Relaxed structures: In3Ga2P3As2

One point defect at a time was put into In3Ga2P3As2: Ga-on-In antisite (next to 3 As and 1 P); In vacancy (next to 4 P). The perfect cell has 30 atoms. Its lattice was held, and the atoms relaxed.

In3Ga2P3As2 (Cm), relaxed in PBE (VASP):
{"group": "Cm", "cell": {"a": 7.193, "b": 4.153, "c": 17.174, "beta": 98.03}, "sites": [["As", "2a", 0.1501, 0, 0.4509], ["As", "2a", 0.3518, 0, 0.0551], ["Ga", "2a", 0.1992, 0, 0.5974], ["Ga", "2a", 0.3013, 0.5, 0.4041], ["In", "2a", 0.0967, 0.5, 0.7905], ["In", "2a", 0.4039, 0, 0.2115], ["In", "2a", 0.4981, 0.5, 0.9943], ["P", "2a", 0.0463, 0.5, 0.6387], ["P", "2a", 0.2547, 0.5, 0.2638], ["P", "2a", 0.4477, 0.5, 0.8436]]}

A neutral Ga-on-In antisite (next to 3 As and 1 P) in In3Ga2P3As2 (Cm), 30-atom cell, relaxed in PBE (VASP):
30
Lattice="0 7.1927 0 6.2291 -3.5964 0 -2.0764 -1.1988 -17.0054" pbc="T T T"
As 4.152 -2.514 -16.136
As 2.176 1.256 -16.136
As -0.101 4.853 -16.136
In 4.154 -2.418 -13.457
In 2.093 1.209 -13.457
In -0.017 4.806 -13.457
P 0.013 0.007 -12.545
P 4.153 -0.014 -12.55
P 2.064 3.604 -12.55
Ga 4.153 -0.005 -10.155
Ga 2.073 3.599 -10.155
Ga 0.005 0.003 -10.148
As 2.08 -1.2 -9.336
As 0.001 2.401 -9.336
As 4.151 2.397 -9.347
Ga 2.077 -1.2 -6.833
Ga 0 2.399 -6.833
Ga 4.151 2.397 -6.839
P 4.161 -2.404 -6.112
P 2.068 1.194 -6.112
P -0.001 4.805 -6.112
In 4.175 -2.411 -3.513
In 2.054 1.186 -3.513
In -0.001 4.821 -3.513
P 4.153 -0.001 -2.651
P 2.076 3.597 -2.651
P 0 0 -2.498
Ga -0.001 0 -0.076
In 4.152 0 -0.086
In 2.076 3.596 -0.086

A neutral In vacancy (next to 4 P) in In3Ga2P3As2 (Cm), 30-atom cell, spin-polarized, relaxed in PBE (VASP):
29
Lattice="0 7.1927 0 6.2291 -3.5964 0 -2.0764 -1.1988 -17.0054" pbc="T T T"
As 4.142 -2.404 -16.107
As 2.074 1.198 -16.11
As -0.001 4.793 -16.11
In 4.157 -2.395 -13.426
In 2.077 1.193 -13.429
In -0.005 4.798 -13.429
P 0.001 -0.001 -12.507
P 4.152 0.002 -12.507
P 2.074 3.595 -12.517
Ga 0 0.003 -10.1
Ga 4.156 -0.001 -10.1
Ga 2.082 3.599 -10.108
As 2.085 -1.202 -9.296
As -0.002 2.397 -9.296
As 4.154 2.407 -9.296
Ga 2.104 -1.212 -6.753
Ga -0.021 2.386 -6.755
Ga 4.155 2.428 -6.753
P 4.158 -2.395 -6.06
P 2.078 1.2 -6.091
P 0.002 4.796 -6.091
In 2.078 1.198 -3.46
In 0 4.797 -3.46
P 4.153 -0.248 -2.771
P -0.215 0.124 -2.771
P 2.282 3.715 -2.758
In -0.008 0.001 -0.24
In 4.15 -0.008 -0.24
In 2.076 3.596 -0.229
